Relaxed structures: TiNbCu4Al2

Biaxial strain was applied to TiNbCu4Al2 in the (001) plane. Positive strain is tensile. The atoms and the rest of the lattice relaxed, so that the only stress is the imposed one.

TiNbCu4Al2 (P4/mmm), spin-polarized, relaxed in r2SCAN (VASP):
{"group": "P4/mmm", "cell": {"a": 2.843, "c": 27.101}, "sites": [["Al", "1a", 0, 0, 0], ["Al", "1b", 0, 0, 0.5], ["Al", "2g", 0, 0, 0.253], ["Cu", "2h", 0.5, 0.5, 0.0562], ["Cu", "2h", 0.5, 0.5, 0.1968], ["Cu", "2h", 0.5, 0.5, 0.3094], ["Cu", "2h", 0.5, 0.5, 0.4433], ["Nb", "2g", 0, 0, 0.1267], ["Ti", "2g", 0, 0, 0.3763]]}

TiNbCu4Al2 (P4/mmm), spin-polarized, relaxed in PBEsol (VASP):
{"group": "P4/mmm", "cell": {"a": 2.817, "c": 27.227}, "sites": [["Al", "1a", 0, 0, 0], ["Al", "1b", 0, 0, 0.5], ["Al", "2g", 0, 0, 0.2534], ["Cu", "2h", 0.5, 0.5, 0.057], ["Cu", "2h", 0.5, 0.5, 0.1961], ["Cu", "2h", 0.5, 0.5, 0.3107], ["Cu", "2h", 0.5, 0.5, 0.4422], ["Nb", "2g", 0, 0, 0.1266], ["Ti", "2g", 0, 0, 0.3766]]}

TiNbCu4Al2 (P4/mmm), -1% biaxial strain in the (001) plane, spin-polarized, relaxed in r2SCAN (VASP):
{"group": "P4/mmm", "cell": {"a": 2.814, "c": 27.458}, "sites": [["Al", "1a", 0, 0, 0], ["Al", "1b", 0, 0, 0.5], ["Al", "2g", 0, 0, 0.253], ["Cu", "2h", 0.5, 0.5, 0.0563], ["Cu", "2h", 0.5, 0.5, 0.1965], ["Cu", "2h", 0.5, 0.5, 0.3095], ["Cu", "2h", 0.5, 0.5, 0.4432], ["Nb", "2g", 0, 0, 0.1266], ["Ti", "2g", 0, 0, 0.3763]]}

TiNbCu4Al2 (P4/mmm), -1% biaxial strain in the (001) plane, spin-polarized, relaxed in PBEsol (VASP):
{"group": "P4/mmm", "cell": {"a": 2.789, "c": 27.597}, "sites": [["Al", "1a", 0, 0, 0], ["Al", "1b", 0, 0, 0.5], ["Al", "2g", 0, 0, 0.2536], ["Cu", "2h", 0.5, 0.5, 0.0572], ["Cu", "2h", 0.5, 0.5, 0.1961], ["Cu", "2h", 0.5, 0.5, 0.311], ["Cu", "2h", 0.5, 0.5, 0.4421], ["Nb", "2g", 0, 0, 0.1266], ["Ti", "2g", 0, 0, 0.3768]]}

TiNbCu4Al2 (P4/mmm), +1% biaxial strain in the (001) plane, spin-polarized, relaxed in r2SCAN (VASP):
{"group": "P4/mmm", "cell": {"a": 2.871, "c": 26.744}, "sites": [["Al", "1a", 0, 0, 0], ["Al", "1b", 0, 0, 0.5], ["Al", "2g", 0, 0, 0.2527], ["Cu", "2h", 0.5, 0.5, 0.0559], ["Cu", "2h", 0.5, 0.5, 0.1966], ["Cu", "2h", 0.5, 0.5, 0.3091], ["Cu", "2h", 0.5, 0.5, 0.4433], ["Nb", "2g", 0, 0, 0.1263], ["Ti", "2g", 0, 0, 0.3762]]}

TiNbCu4Al2 (P4/mmm), +1% biaxial strain in the (001) plane, spin-polarized, relaxed in PBEsol (VASP):
{"group": "P4/mmm", "cell": {"a": 2.846, "c": 26.82}, "sites": [["Al", "1a", 0, 0, 0], ["Al", "1b", 0, 0, 0.5], ["Al", "2g", 0, 0, 0.2532], ["Cu", "2h", 0.5, 0.5, 0.0568], ["Cu", "2h", 0.5, 0.5, 0.1962], ["Cu", "2h", 0.5, 0.5, 0.3105], ["Cu", "2h", 0.5, 0.5, 0.4423], ["Nb", "2g", 0, 0, 0.1268], ["Ti", "2g", 0, 0, 0.3764]]}

TiNbCu4Al2 (P4/mmm), +2% biaxial strain in the (001) plane, spin-polarized, relaxed in r2SCAN (VASP):
{"group": "P4/mmm", "cell": {"a": 2.899, "c": 26.365}, "sites": [["Al", "1a", 0, 0, 0], ["Al", "1b", 0, 0, 0.5], ["Al", "2g", 0, 0, 0.2523], ["Cu", "2h", 0.5, 0.5, 0.0559], ["Cu", "2h", 0.5, 0.5, 0.1964], ["Cu", "2h", 0.5, 0.5, 0.3089], ["Cu", "2h", 0.5, 0.5, 0.4432], ["Nb", "2g", 0, 0, 0.1264], ["Ti", "2g", 0, 0, 0.3759]]}

TiNbCu4Al2 (P4/mmm), +2% biaxial strain in the (001) plane, spin-polarized, relaxed in PBEsol (VASP):
{"group": "P4/mmm", "cell": {"a": 2.874, "c": 26.417}, "sites": [["Al", "1a", 0, 0, 0], ["Al", "1b", 0, 0, 0.5], ["Al", "2g", 0, 0, 0.2529], ["Cu", "2h", 0.5, 0.5, 0.0566], ["Cu", "2h", 0.5, 0.5, 0.1962], ["Cu", "2h", 0.5, 0.5, 0.3103], ["Cu", "2h", 0.5, 0.5, 0.4424], ["Nb", "2g", 0, 0, 0.1269], ["Ti", "2g", 0, 0, 0.3762]]}

TiNbCu4Al2 (P4/mmm), +2% biaxial strain in the (001) plane, other dimensions held, spin-polarized, relaxed in r2SCAN (VASP):
{"group": "P4/mmm", "cell": {"a": 2.899, "c": 27.1}, "sites": [["Al", "1a", 0, 0, 0], ["Al", "1b", 0, 0, 0.5], ["Al", "2g", 0, 0, 0.2522], ["Cu", "2h", 0.5, 0.5, 0.0561], ["Cu", "2h", 0.5, 0.5, 0.1959], ["Cu", "2h", 0.5, 0.5, 0.3088], ["Cu", "2h", 0.5, 0.5, 0.4431], ["Nb", "2g", 0, 0, 0.126], ["Ti", "2g", 0, 0, 0.3759]]}

TiNbCu4Al2 (P4/mmm), +2% biaxial strain in the (001) plane, other dimensions held, spin-polarized, relaxed in PBEsol (VASP):
{"group": "P4/mmm", "cell": {"a": 2.874, "c": 27.226}, "sites": [["Al", "1a", 0, 0, 0], ["Al", "1b", 0, 0, 0.5], ["Al", "2g", 0, 0, 0.2528], ["Cu", "2h", 0.5, 0.5, 0.057], ["Cu", "2h", 0.5, 0.5, 0.1955], ["Cu", "2h", 0.5, 0.5, 0.3103], ["Cu", "2h", 0.5, 0.5, 0.442], ["Nb", "2g", 0, 0, 0.1265], ["Ti", "2g", 0, 0, 0.3762]]}
